Relaxed structures from a DFT study of interstitial Zn in SnO (P4/nmm)

They can include metastable forms and reference structures, such as a clean host or a free molecule. Learned potentials proposed many of the starting structures, and made any amorphous part.

A periodic cell (O24Sn24Zn, charge +2), relaxed in r2SCAN+rVV10:
49
Lattice="7.5891 -3.7946 4.7668 3.7946 7.5891 -4.7668 -3.7946 7.5891 4.7668" pbc="T T T"
Sn 2.877 2.965 -1.421
Sn 2.875 6.661 -1.116
Sn 2.884 10.394 -1.112
Sn 6.6 6.666 -0.724
O 0.939 2.87 -0.271
O 4.763 2.875 -0.176
O 2.87 4.715 -0.077
O 8.522 2.867 -0.008
O 0.962 6.609 -0.01
O 0.967 10.444 0.002
O 6.634 4.754 0.093
O 2.852 8.521 0.053
O 4.697 6.617 0.219
O 8.538 6.639 0.163
O 4.702 10.442 0.222
O 6.612 8.524 0.513
Sn 0.984 0.97 0.67
Sn 4.741 0.96 0.742
Sn 0.995 4.684 1.086
Sn 0.971 12.393 1.061
Sn 4.665 4.633 1.187
Sn 8.594 4.688 1.226
Sn 0.956 8.531 1.158
Sn 4.603 8.525 1.406
Zn 2.818 0.965 2.376
Sn -0.894 6.549 3.363
Sn 6.563 10.393 3.522
Sn 2.897 10.511 3.537
Sn 6.515 -0.868 3.565
Sn 2.912 6.56 3.553
Sn 6.657 6.619 3.63
Sn 6.612 2.819 3.683
Sn 2.83 2.804 4.077
O -0.916 8.559 4.272
O -2.837 6.649 4.517
O 0.963 6.622 4.61
O 6.628 -2.837 4.68
O -0.93 4.763 4.678
O 2.847 8.539 4.657
O 6.635 8.557 4.731
O 6.633 0.923 4.822
O 6.648 4.731 4.792
O 4.744 6.632 4.776
O 2.845 4.727 4.874
O 4.759 2.827 4.979
Sn 4.736 8.553 5.888
Sn 0.857 4.844 5.953
Sn 4.803 4.804 6
Sn 4.854 0.913 6.154

A periodic cell (O24Sn24Zn), relaxed in r2SCAN+rVV10:
49
Lattice="7.5891 -3.7946 4.7668 3.7946 7.5891 -4.7668 -3.7946 7.5891 4.7668" pbc="T T T"
Sn 2.859 2.801 -1.172
Sn 6.565 6.387 -1.133
Sn 2.897 6.552 -1.141
Sn 2.881 10.481 -1.135
O 0.799 2.927 -0.135
O 2.919 8.488 -0.097
O 2.613 0.997 -0.035
O 4.839 2.747 -0.03
O 8.631 2.834 0.046
O 2.868 4.623 0.039
O 1.011 6.589 -0.023
O 8.448 6.684 -0.044
O 1.039 10.423 0.017
O 0.792 14.235 -0.046
O 4.769 6.53 0.091
O 6.693 4.644 0.164
O 6.559 8.666 0.181
O 4.635 10.526 0.175
Sn 0.634 1.013 0.955
Sn 0.891 4.722 1.125
Sn 0.932 12.354 1.146
Sn 5.266 0.993 1.239
Sn 4.715 4.614 1.238
Sn 8.581 4.747 1.169
Sn 1.061 8.508 1.151
Sn 4.711 8.505 1.216
Zn 2.917 0.949 2.154
Sn 6.523 -0.836 3.492
Sn 6.583 10.37 3.512
Sn 6.643 2.897 3.612
Sn 6.694 6.532 3.613
Sn 2.867 6.56 3.574
Sn -0.953 6.74 3.636
Sn 2.925 10.452 3.574
Sn 2.728 2.956 3.807
O 6.519 -2.781 4.514
O 3.065 8.501 4.587
O 6.555 1.02 4.704
O 4.712 2.934 4.738
O 4.782 6.51 4.725
O 6.649 8.436 4.664
O -0.958 4.897 4.798
O 1.007 6.793 4.806
O 6.735 4.711 4.876
O 2.774 4.78 4.908
Sn 4.691 0.986 5.912
Sn 4.865 8.472 5.867
Sn 4.769 4.748 5.978
Sn 0.87 4.89 6.028

A periodic cell (O24Sn24Zn, charge +1, atomic moments summing to 0.6 μB), relaxed in r2SCAN+rVV10:
49
Lattice="7.5891 -3.7946 4.7668 3.7946 7.5891 -4.7668 -3.7946 7.5891 4.7668" pbc="T T T"
Sn 2.851 2.787 -1.171
Sn 2.878 6.569 -1.142
Sn 2.866 10.469 -1.134
Sn 6.579 6.626 -0.979
O 4.874 2.761 -0.064
O 0.811 2.881 -0.127
O 2.891 8.507 -0.08
O 0.797 14.252 -0.086
O 2.691 0.978 0.029
O 8.582 2.834 0.032
O 2.873 4.604 0.018
O 6.682 4.743 0.048
O 1.019 6.581 -0.004
O 1.013 10.43 0.022
O 4.722 6.562 0.111
O 6.556 8.564 0.244
O 4.667 10.492 0.154
Sn 0.589 0.978 0.942
Sn 5.217 0.96 1.113
Sn 0.935 4.702 1.137
Sn 8.549 4.743 1.141
Sn 0.936 12.366 1.123
Sn 4.727 4.624 1.193
Sn 1.04 8.508 1.158
Sn 4.648 8.516 1.268
Zn 2.886 1.021 2.092
Sn 6.532 -0.818 3.517
Sn 2.904 6.538 3.549
Sn 6.56 10.359 3.5
Sn 2.933 10.477 3.537
Sn 6.656 2.861 3.642
Sn 6.691 6.547 3.616
Sn -0.954 6.724 3.614
Sn 2.753 2.896 3.852
O 6.483 -2.79 4.504
O 3.054 8.492 4.6
O 4.79 6.522 4.74
O 1.022 6.752 4.746
O 6.646 8.461 4.686
O 4.699 -0.859 4.786
O 6.599 1.012 4.772
O 4.702 2.875 4.783
O 6.72 4.689 4.846
O -0.958 4.879 4.768
O 2.798 4.749 4.872
Sn 4.856 8.482 5.876
Sn 4.751 0.986 6.002
Sn 4.779 4.745 5.977
Sn 0.878 4.874 5.986

A periodic cell (O24Sn24Zn, charge +2), relaxed in r2SCAN+rVV10:
49
Lattice="7.5891 -3.7946 4.7668 3.7946 7.5891 -4.7668 -3.7946 7.5891 4.7668" pbc="T T T"
Sn 6.004 6.054 -1.551
Sn 2.859 10.427 -1.156
Sn 2.814 2.908 -1.104
Sn 2.688 6.692 -1.116
O 6.546 4.681 -0.096
O 4.663 6.629 -0.084
O 2.828 0.967 -0.017
O 8.495 2.819 0.015
O 10.42 4.734 0.019
O 2.825 8.575 0.022
O 0.965 10.51 0.047
O 0.955 2.847 0.085
O 4.688 2.827 0.119
O 2.807 4.776 0.068
O 0.919 6.705 0.091
Sn 0.962 12.371 0.984
Sn 4.67 0.938 1.057
Sn 8.477 4.837 1.09
Sn 4.814 8.543 1.093
Sn 0.921 0.945 1.163
Sn 0.927 4.794 1.237
Sn 4.681 4.76 1.228
Sn 0.955 8.594 1.22
Zn 3.967 0.223 3.377
Sn -0.95 6.67 3.553
Sn 6.62 6.676 3.624
Sn 6.584 10.468 3.617
Sn 6.734 -0.917 3.664
Sn 6.643 2.916 3.679
Sn 2.87 3.018 3.709
Sn 2.849 6.649 3.681
Sn 2.834 10.316 3.661
O -0.96 4.767 4.718
O -2.848 6.657 4.715
O 4.881 -0.816 4.812
O 6.685 1.026 4.809
O 2.966 1.153 4.814
O 0.936 2.893 4.778
O 6.679 4.84 4.79
O 0.896 6.657 4.791
O 4.754 6.709 4.798
O 6.669 8.585 4.845
O 4.813 2.969 4.859
O 2.84 4.817 4.908
O 2.769 8.521 4.903
Sn 0.909 4.758 5.948
Sn 4.81 4.836 6.001
Sn 4.748 8.572 6.016
Sn 4.831 1.059 6.06

A periodic cell (O24Sn24Zn, charge +2), relaxed in r2SCAN+rVV10:
49
Lattice="7.5891 -3.7946 4.7668 3.7946 7.5891 -4.7668 -3.7946 7.5891 4.7668" pbc="T T T"
Sn 2.75 2.881 -1.15
Sn 2.806 6.648 -1.096
Sn 6.715 6.618 -1.107
Sn 2.897 10.392 -1.143
O 4.724 2.885 -0.123
O 2.755 4.745 0.045
O 6.647 4.723 0.008
O 4.764 6.624 -0.037
O 2.867 8.524 0.047
O 1 10.485 0.006
O 0.921 2.713 0.111
O 0.883 6.732 0.124
O 10.449 4.554 0.188
O 8.599 6.512 0.157
Sn 4.796 0.968 0.826
Sn 4.74 4.741 1.121
Sn 0.898 4.731 1.192
Sn 4.792 8.515 1.154
Sn 1.035 8.635 1.245
Sn 1.044 12.336 1.174
Sn 1.05 0.835 1.264
Sn 8.461 4.629 1.256
Zn 6.572 0.94 2.645
Sn 2.84 6.558 3.439
Sn 2.858 10.542 3.443
Sn 2.922 2.797 3.641
Sn -0.937 6.585 3.559
Sn 6.696 6.696 3.627
Sn 6.687 10.381 3.631
Sn 6.64 -1.303 3.821
Sn 6.651 3.193 3.8
O 2.815 8.565 4.392
O 6.646 0.891 4.712
O 1.022 2.783 4.75
O -0.867 4.721 4.731
O 2.855 4.725 4.696
O 0.997 6.638 4.682
O 4.673 6.665 4.67
O 4.7 10.417 4.692
O 2.967 0.909 4.819
O -2.775 6.593 4.752
O -0.896 8.525 4.757
O 6.603 8.535 4.843
O 4.807 2.915 4.885
O 6.635 4.923 4.92
Sn 4.654 8.535 5.654
Sn 0.995 4.722 5.868
Sn 4.816 0.932 5.973
Sn 4.649 4.825 5.963

A periodic cell (O24Sn24Zn, charge +1, atomic moments summing to 0.7 μB), relaxed in r2SCAN+rVV10:
49
Lattice="7.5891 -3.7946 4.7668 3.7946 7.5891 -4.7668 -3.7946 7.5891 4.7668" pbc="T T T"
Sn 2.982 2.697 -1.226
Sn 6.665 6.631 -1.231
Sn 2.88 10.462 -1.175
Sn 2.878 6.537 -1.112
O 3.098 4.58 -0.077
O 6.716 4.714 -0.129
O 2.901 8.543 -0.062
O 1.001 10.448 -0.05
O 1.067 2.677 -0.045
O 4.9 2.722 -0.043
O 10.406 4.754 0.005
O 4.812 6.629 0.003
O 0.983 6.657 0.023
O 0.912 14.244 0.028
O 2.934 0.939 0.219
Sn 4.938 4.696 1.082
Sn 8.545 4.754 1.123
Sn 4.743 8.523 1.127
Sn 1.022 8.594 1.103
Sn 0.959 12.315 1.137
Sn 0.887 0.896 1.207
Sn 4.901 0.928 1.187
Zn 2.11 3.657 1.394
Sn 0.289 5.324 1.521
Sn 6.672 2.894 3.511
Sn 6.73 -0.947 3.635
Sn 2.907 6.609 3.596
Sn 6.674 6.628 3.559
Sn 2.945 10.352 3.563
Sn 6.625 10.441 3.597
Sn 2.847 2.894 3.721
Sn -0.971 6.771 3.758
O 4.716 -0.923 4.745
O 2.827 1.005 4.675
O 6.585 0.98 4.724
O 4.749 2.888 4.669
O 6.711 4.736 4.729
O 4.811 6.584 4.729
O 1.005 6.657 4.743
O 2.975 8.459 4.731
O 6.677 8.514 4.71
O 0.956 2.89 4.774
O 2.868 4.743 4.796
O -0.94 4.813 4.756
O 4.78 10.41 4.792
Sn 4.669 0.948 5.866
Sn 4.821 4.739 5.905
Sn 0.952 4.791 5.935
Sn 4.826 8.494 5.905

A periodic cell (O24Sn24Zn, charge +1, atomic moments summing to 0.6 μB), relaxed in r2SCAN+rVV10:
49
Lattice="7.5891 -3.7946 4.7668 3.7946 7.5891 -4.7668 -3.7946 7.5891 4.7668" pbc="T T T"
Zn 2.675 4.913 -1.972
Sn 6.553 6.704 -1.121
Sn 2.796 7.267 -1.115
Sn 2.839 10.521 -1.087
Sn 2.822 2.555 -0.948
O 8.429 2.905 -0.053
O 2.803 4.594 0.041
O 6.498 4.821 -0.011
O 4.599 6.804 0.04
O 0.832 10.498 -0.008
O 0.891 14.233 0.009
O 0.938 2.724 0.144
O 4.729 2.756 0.103
O 10.379 4.724 0.09
O 0.999 6.758 0.084
O 6.64 8.555 0.059
O 2.801 12.349 0.09
O 2.855 0.813 0.191
O 2.795 8.799 0.313
Sn 0.867 12.354 1.06
Sn 4.826 0.874 1.241
Sn 0.979 4.765 1.201
Sn 4.645 4.806 1.161
Sn 8.444 4.782 1.15
Sn 0.865 0.889 1.284
Sn 0.809 8.628 1.262
Sn 4.796 8.638 1.276
Sn 6.602 6.633 3.522
Sn 2.857 2.827 3.621
Sn 6.687 2.845 3.619
Sn 2.819 6.592 3.567
Sn 2.722 10.502 3.6
Sn 6.6 10.528 3.564
Sn 6.671 -0.98 3.671
Sn -0.949 6.606 3.662
O 6.559 8.598 4.57
O 4.731 -0.927 4.74
O 6.617 4.752 4.725
O 4.742 6.646 4.725
O 2.84 8.521 4.689
O 6.732 0.947 4.774
O 4.783 2.813 4.753
O 0.983 2.897 4.787
O 2.894 4.728 4.758
O 0.986 6.599 4.772
Sn 4.68 8.563 5.703
Sn 4.775 0.954 5.92
Sn 4.756 4.74 5.902
Sn 1.009 4.754 5.959

A periodic cell (O50Sn50Zn, charge +2), relaxed in r2SCAN+rVV10:
101
Lattice="0 -11.3837 4.7668 -7.5891 3.7946 9.5336 -11.3837 3.7946 -4.7668" pbc="T T T"
Sn -12.337 -0.927 -1.16
Sn -8.548 -0.916 -1.162
Sn -12.293 2.852 -1.098
Sn -8.538 2.87 -0.723
O -10.447 -4.733 -0.242
O -8.546 -2.861 -0.11
O -12.334 -2.848 -0.046
O -4.758 -2.835 -0.031
O -10.425 -0.966 0.009
O -6.673 -0.961 0.022
O -2.867 -0.931 -0.038
O -12.317 0.939 0.027
O -4.773 0.956 0.038
O -14.214 2.828 -0.019
O -8.542 0.963 0.079
O -10.445 2.838 0.201
Sn -10.429 -6.634 0.69
Sn -10.416 -2.901 1.066
Sn -6.679 -2.892 1.079
Sn -2.855 -2.828 1.127
Sn -2.839 0.95 1.131
Sn -14.227 0.944 1.171
Sn -10.492 0.866 1.246
Sn -14.244 4.72 1.153
Sn -6.6 0.872 1.255
Zn -8.571 -6.631 2.375
Sn -1.04 -8.474 3.494
Sn -12.338 -0.958 3.612
Sn -8.553 -0.957 3.625
Sn -4.747 -0.97 3.622
Sn -16.114 2.838 3.59
Sn -12.342 2.842 3.611
Sn -8.557 2.858 3.631
Sn -4.805 -8.508 3.686
Sn -12.292 -4.779 3.664
Sn -4.781 -4.765 3.69
Sn -8.543 -4.764 4.05
O -18.031 6.64 4.532
O -0.954 -10.428 4.655
O -2.864 -8.54 4.738
O -14.21 -4.77 4.745
O -8.561 0.949 4.743
O -6.648 2.837 4.747
O -16.125 4.771 4.671
O -12.349 4.775 4.734
O -12.314 -6.659 4.828
O -2.855 -4.745 4.763
O -12.331 -2.857 4.772
O -4.755 -2.847 4.801
O -10.44 -0.956 4.776
O -6.661 -0.957 4.77
O -14.226 -0.947 4.757
O -12.336 0.944 4.751
O -4.749 0.918 4.769
O -16.123 0.975 4.766
O -14.229 2.874 4.772
O -10.454 2.861 4.778
O -4.751 -6.639 4.865
O -8.546 -2.862 4.856
O -6.639 -8.529 4.984
O -10.454 -4.752 4.969
O -6.635 -4.747 4.974
O -8.544 -6.64 5.263
Sn -18.006 4.797 5.836
Sn -14.256 4.798 5.849
Sn -2.811 -6.642 5.927
Sn -14.241 -2.856 5.885
Sn -14.222 0.962 5.904
Sn -10.448 0.959 5.905
Sn -6.662 0.95 5.902
Sn -10.504 -2.778 6.008
Sn -6.592 -2.771 6.018
Sn -10.546 -6.656 6.165
Sn -6.539 -6.632 6.184
Sn -16.128 -4.84 8.107
Sn -16.133 -0.842 8.097
Sn -12.271 -4.766 8.298
Sn -12.274 -0.868 8.277
Sn -8.625 2.792 8.26
Sn -4.735 -8.567 8.378
Sn -8.534 -4.717 8.401
Sn -4.734 -4.72 8.384
Sn -8.531 -0.937 8.356
Sn -12.37 2.875 8.375
O -16.133 -2.835 9.026
O -14.242 -4.731 9.327
O -14.242 -0.928 9.314
O -4.737 -6.652 9.494
O -8.551 -6.62 9.546
O -10.444 -4.704 9.531
O -6.635 -4.723 9.535
O -12.352 -2.815 9.46
O -8.54 -2.818 9.534
O -10.441 -0.927 9.501
O -6.635 -0.909 9.515
O -8.548 0.977 9.499
Sn -14.263 -2.826 10.255
Sn -6.638 -6.64 10.649
Sn -10.46 -6.62 10.677
Sn -10.444 -2.808 10.665
Sn -6.639 -2.809 10.671

A periodic cell (O50Sn50Zn, charge +1, atomic moments summing to 0.5 μB), relaxed in r2SCAN+rVV10:
101
Lattice="0 -11.3837 4.7668 -7.5891 3.7946 9.5336 -11.3837 3.7946 -4.7668" pbc="T T T"
Sn -8.542 -0.979 -1.122
Sn -12.333 -0.916 -1.141
Sn -12.338 2.846 -1.116
Sn -8.551 2.825 -0.931
O -10.569 -4.741 -0.066
O -8.541 -2.937 0.007
O -12.367 -2.794 0.003
O -4.78 -2.843 0.008
O -10.405 -0.97 0.047
O -2.893 -0.973 -0.018
O -4.78 0.958 0.001
O -14.234 2.839 0.019
O -6.681 -0.972 0.07
O -12.323 0.94 0.053
O -8.537 0.963 0.057
O -10.439 2.842 0.082
Sn -10.811 -6.626 0.998
Sn -6.186 -6.622 1.11
Sn -2.912 0.956 1.113
Sn -10.466 -2.884 1.156
Sn -6.655 -2.903 1.171
Sn -2.861 -2.839 1.163
Sn -10.465 0.912 1.228
Sn -6.633 0.919 1.224
Sn -14.245 0.954 1.183
Sn -14.239 4.75 1.176
Zn -8.514 -6.61 2.122
Sn -1.044 -8.427 3.516
Sn -4.785 -8.5 3.631
Sn -12.339 -4.733 3.647
Sn -4.77 -4.711 3.64
Sn -12.353 -0.933 3.633
Sn -8.548 -0.919 3.643
Sn -4.753 -0.941 3.634
Sn -8.541 2.847 3.627
Sn -16.117 2.903 3.645
Sn -12.366 2.851 3.643
Sn -8.556 -4.696 3.856
O -1.115 -10.414 4.564
O -2.876 -4.712 4.75
O -18.142 6.683 4.701
O -6.651 -8.519 4.843
O -2.898 -8.484 4.75
O -12.333 -6.643 4.79
O -4.778 -6.604 4.779
O -14.222 -4.736 4.788
O -12.334 -2.828 4.789
O -8.555 -2.827 4.838
O -4.769 -2.829 4.8
O -14.243 -0.943 4.79
O -10.449 -0.923 4.789
O -6.653 -0.929 4.798
O -16.132 0.969 4.765
O -12.371 0.968 4.796
O -8.545 0.966 4.794
O -4.736 0.95 4.782
O -6.634 2.846 4.77
O -14.263 2.898 4.839
O -10.453 2.854 4.768
O -12.342 4.762 4.779
O -16.116 4.871 4.778
O -10.446 -4.733 4.858
O -6.665 -4.72 4.854
O -8.552 -6.63 5.024
Sn -2.871 -6.605 5.93
Sn -14.238 -2.834 5.947
Sn -10.454 0.975 5.934
Sn -6.633 0.975 5.941
Sn -18.031 4.819 5.926
Sn -14.229 4.817 5.94
Sn -10.489 -6.645 6.039
Sn -6.606 -6.623 6.043
Sn -10.484 -2.788 5.984
Sn -6.619 -2.787 5.995
Sn -14.257 0.958 5.95
Sn -12.264 -4.795 8.316
Sn -12.281 -0.859 8.296
Sn -8.627 2.771 8.285
Sn -4.738 -8.528 8.396
Sn -8.508 -4.755 8.389
Sn -16.124 -4.654 8.398
Sn -4.746 -4.736 8.398
Sn -16.139 -1.005 8.392
Sn -8.5 -0.896 8.377
Sn -12.388 2.838 8.386
O -12.157 -2.827 9.381
O -8.529 -6.654 9.54
O -10.392 -4.754 9.54
O -14.144 -4.637 9.516
O -8.5 -2.807 9.509
O -14.153 -1.027 9.504
O -10.414 -0.892 9.499
O -4.746 -6.641 9.56
O -6.641 -4.737 9.566
O -16.256 -2.823 9.601
O -6.605 -0.883 9.577
O -8.543 0.963 9.554
Sn -10.339 -2.807 10.648
Sn -10.43 -6.636 10.696
Sn -6.647 -6.644 10.705
Sn -6.614 -2.818 10.698

A periodic cell (O50Sn50Zn, charge +2), relaxed in r2SCAN+rVV10:
101
Lattice="0 -11.3837 4.7668 -7.5891 3.7946 9.5336 -11.3837 3.7946 -4.7668" pbc="T T T"
Sn -9.162 2.231 -1.583
Sn -8.553 -1.094 -1.154
Sn -12.468 2.867 -1.161
Sn -12.335 -0.939 -1.144
O -8.615 0.877 -0.122
O -10.499 2.804 -0.116
O -10.458 -4.763 -0.006
O -8.553 -2.885 0.049
O -4.778 -2.855 -0.014
O -12.352 -2.846 -0.026
O -10.466 -0.978 0.031
O -6.672 -0.952 -0.031
O -2.861 -0.977 -0.018
O -4.737 0.932 -0.013
O -12.349 0.956 0.017
O -14.249 2.873 0.029
Sn -6.66 -6.671 0.941
Sn -6.675 1.021 1.048
Sn -10.468 -6.649 1.111
Sn -10.48 -2.865 1.182
Sn -2.887 -2.853 1.152
Sn -6.637 -2.82 1.187
Sn -10.496 0.899 1.182
Sn -2.858 0.911 1.174
Sn -14.235 0.958 1.178
Sn -14.22 4.777 1.161
Zn -7.389 -7.379 3.281
Sn -4.609 -8.542 3.636
Sn -0.966 -8.544 3.61
Sn -12.336 -4.735 3.602
Sn -4.717 -4.7 3.63
Sn -8.53 -4.588 3.644
Sn -12.334 -0.941 3.611
Sn -8.545 -0.927 3.633
Sn -4.762 -0.918 3.624
Sn -16.106 2.808 3.572
Sn -12.322 2.84 3.595
Sn -8.537 2.853 3.598
O -6.5 -8.431 4.725
O -12.329 -6.637 4.744
O -8.423 -6.484 4.729
O -10.439 -4.71 4.747
O -14.233 2.85 4.745
O -10.439 2.85 4.75
O -16.147 4.736 4.705
O -18.034 6.613 4.697
O -0.962 -10.466 4.761
O -2.821 -8.549 4.831
O -4.683 -6.581 4.783
O -14.223 -4.736 4.752
O -6.576 -4.667 4.796
O -2.822 -4.709 4.761
O -12.341 -2.834 4.754
O -8.537 -2.8 4.84
O -4.713 -2.803 4.77
O -14.228 -0.939 4.756
O -10.448 -0.939 4.772
O -6.638 -0.928 4.767
O -16.137 0.953 4.767
O -12.336 0.959 4.76
O -8.546 0.956 4.767
O -4.742 0.968 4.785
O -6.643 2.852 4.753
O -12.336 4.748 4.76
Sn -18.046 4.72 5.719
Sn -10.361 -6.653 5.813
Sn -2.825 -6.606 5.944
Sn -14.233 -2.84 5.902
Sn -10.469 -2.826 5.936
Sn -14.226 0.948 5.91
Sn -10.443 0.963 5.914
Sn -6.647 0.97 5.919
Sn -14.219 4.726 5.868
Sn -6.557 -6.556 5.995
Sn -6.603 -2.804 5.952
Sn -16.149 -4.765 8.274
Sn -12.291 -4.773 8.343
Sn -8.59 2.854 8.336
Sn -4.741 -8.54 8.377
Sn -8.537 -4.746 8.373
Sn -4.739 -4.742 8.377
Sn -8.573 -0.982 8.354
Sn -16.162 -0.942 8.364
Sn -12.34 -0.935 8.366
Sn -12.353 2.84 8.365
O -8.539 -6.634 9.528
O -4.741 -6.639 9.523
O -14.245 -4.753 9.45
O -10.434 -4.736 9.533
O -6.642 -4.747 9.52
O -16.142 -2.867 9.471
O -8.533 -2.843 9.523
O -10.456 -0.957 9.509
O -6.644 -0.941 9.532
O -8.538 0.936 9.545
O -12.36 -2.868 9.551
O -14.249 -0.983 9.566
Sn -10.424 -6.646 10.683
Sn -6.641 -6.643 10.668
Sn -6.645 -2.877 10.687
Sn -10.421 -2.849 10.694

A periodic cell (O50Sn50Zn, charge +2), relaxed in r2SCAN+rVV10:
101
Lattice="0 -11.3837 4.7668 -7.5891 3.7946 9.5336 -11.3837 3.7946 -4.7668" pbc="T T T"
Sn -8.57 -0.965 -1.142
Sn -12.373 -0.931 -1.1
Sn -8.495 2.847 -1.108
Sn -12.3 2.889 -1.13
O -10.485 -4.736 -0.013
O -8.574 -2.862 0.024
O -4.753 -2.845 0.021
O -10.479 -0.972 0.015
O -6.688 -0.981 0.025
O -2.823 -0.977 0.046
O -8.565 0.929 0.01
O -12.311 0.985 0.019
O -14.188 2.905 0.019
O -10.388 2.884 0.009
O -12.438 -2.841 0.052
O -4.754 0.798 0.203
Sn -10.438 -6.631 1.17
Sn -10.478 -2.851 1.182
Sn -6.669 -2.861 1.153
Sn -2.846 -2.86 1.158
Sn -10.435 0.958 1.167
Sn -14.209 4.784 1.177
Sn -6.741 0.866 1.266
Sn -2.773 0.868 1.291
Sn -14.143 1.068 1.26
Zn -4.779 -6.617 2.63
Sn -12.322 -4.741 3.617
Sn -12.329 -0.931 3.62
Sn -8.559 -0.929 3.626
Sn -16.125 2.85 3.627
Sn -12.323 2.858 3.615
Sn -8.543 2.878 3.619
Sn -1.022 -8.543 3.673
Sn -8.485 -4.717 3.652
Sn -4.751 -0.844 3.679
Sn -4.749 -8.88 3.812
Sn -4.741 -4.353 3.794
O -4.75 -6.653 4.7
O -10.393 -4.743 4.741
O -0.954 -10.444 4.811
O -12.302 -6.608 4.8
O -8.431 -6.621 4.798
O -14.231 -4.727 4.764
O -12.325 -2.847 4.756
O -8.547 -2.825 4.794
O -14.217 -0.926 4.774
O -10.441 -0.93 4.781
O -6.69 -0.895 4.796
O -16.122 0.972 4.807
O -12.322 0.975 4.769
O -8.559 0.986 4.756
O -4.761 0.981 4.828
O -14.222 2.869 4.771
O -10.434 2.886 4.777
O -6.655 2.882 4.783
O -16.136 4.758 4.766
O -12.337 4.764 4.752
O -18.024 6.652 4.78
O -6.611 -8.634 4.874
O -2.902 -8.632 4.89
O -6.582 -4.629 4.869
O -2.898 -4.629 4.868
O -4.744 -2.657 4.948
Sn -10.393 -6.616 5.93
Sn -6.586 -6.625 5.946
Sn -14.227 -2.826 5.908
Sn -10.448 -2.841 5.91
Sn -14.219 0.974 5.928
Sn -10.433 0.978 5.923
Sn -6.683 0.994 5.943
Sn -18.021 4.749 5.941
Sn -14.225 4.76 5.893
Sn -2.911 -6.621 5.96
Sn -6.722 -2.737 6.03
Sn -12.329 -4.819 8.224
Sn -12.34 -0.848 8.229
Sn -16.185 -4.777 8.334
Sn -16.202 -0.894 8.339
Sn -4.751 -8.518 8.4
Sn -8.503 -4.752 8.357
Sn -4.733 -4.704 8.396
Sn -8.503 -0.893 8.357
Sn -12.342 2.8 8.436
Sn -8.546 2.854 8.395
O -12.347 -2.824 9.191
O -14.226 -4.731 9.427
O -10.464 -4.722 9.45
O -14.234 -0.927 9.437
O -8.547 -6.597 9.546
O -4.746 -6.613 9.539
O -6.645 -4.702 9.536
O -16.112 -2.826 9.522
O -8.581 -2.827 9.548
O -6.645 -0.95 9.544
O -10.461 -0.928 9.45
O -8.528 0.946 9.557
Sn -14.208 -2.834 10.374
Sn -10.483 -2.829 10.408
Sn -10.45 -6.617 10.674
Sn -6.642 -6.608 10.698
Sn -6.637 -2.826 10.71

A periodic cell (O24Sn24Zn, charge +2), relaxed in r2SCAN+rVV10:
49
Lattice="7.5891 -3.7946 4.7668 3.7946 7.5891 -4.7668 -3.7946 7.5891 4.7668" pbc="T T T"
Sn 6.597 6.589 -1.153
Sn 2.844 2.84 -1.112
Sn 2.828 6.634 -1.123
Sn 2.987 10.36 -1.127
O 0.952 10.595 -0.132
O 0.971 14.052 -0.147
O 2.866 0.924 0.04
O 4.73 2.851 0.047
O 2.831 4.74 0.019
O 10.449 4.721 0.02
O 4.718 6.64 0.018
O 6.661 8.494 -0.004
O 2.834 8.552 0.041
O 0.964 2.815 0.06
O 8.505 2.885 0.068
O 6.625 4.767 0.061
O 0.954 6.657 0.066
O 4.789 10.385 0.066
Sn 0.964 0.921 1.159
Sn 4.774 0.976 1.226
Sn 0.976 4.739 1.201
Sn 4.719 4.75 1.189
Sn 8.527 4.773 1.208
Sn 4.749 8.499 1.205
Sn 0.946 8.554 1.171
Sn 0.997 12.32 1.327
Zn 8.413 8.549 3.374
Sn 6.717 -0.986 3.603
Sn 2.814 2.85 3.599
Sn 6.708 2.864 3.606
Sn 6.461 6.526 3.608
Sn -0.787 6.703 3.641
Sn 6.456 10.538 3.599
Sn 2.833 6.65 3.658
Sn 2.817 10.444 3.676
O 4.777 -0.954 4.728
O 4.752 2.81 4.722
O 6.622 8.536 4.699
O 6.669 0.941 4.753
O -0.896 4.726 4.781
O 2.845 4.71 4.764
O 6.63 4.744 4.791
O 4.697 6.611 4.831
O 2.859 8.562 4.812
O 1.001 6.657 4.86
Sn 4.768 0.928 5.647
Sn 0.978 4.726 5.957
Sn 4.718 4.702 5.957
Sn 4.75 8.544 5.955
